Relaxed structures: Sb2S3

In a sheet of Sb2S3, every S atom was replaced by O, Se or Te. Each began in the structure of Sb2S3, and the atoms and the in-plane lattice relaxed within its symmetry.

A sheet of Sb2O3, unstable to distortion according to a learned potential, relaxed in PBEsol (VASP):
10
Lattice="9.3614 0 0 0 3.4055 0 0 0 17.2782" pbc="T T F"
Sb 4.139 2.554 7.264
O 2.774 0.851 7.403
O 5.504 0.851 8.015
O 0.767 2.554 8.11
Sb 7.866 2.554 8.268
Sb 1.495 0.851 9.01
O 8.594 0.851 9.169
O 3.858 2.554 9.263
O 6.588 2.554 9.875
Sb 5.223 0.851 10.015

A sheet of Sb2Se3, held on the lattice of Sb2S3, relaxed in PBEsol (VASP):
10
Lattice="10.7297 0 0 0 3.807 0 0 0 17.7193" pbc="T T F"
Se 3.273 0.952 6.004
Se 0.127 2.855 7.08
Sb 4.906 2.855 7.061
Sb 1.624 0.952 8.257
Se 6.966 0.952 8.338
Se 3.763 2.855 9.381
Sb 9.105 2.855 9.462
Se 10.603 0.952 10.639
Sb 5.824 0.952 10.658
Se 7.457 2.855 11.716
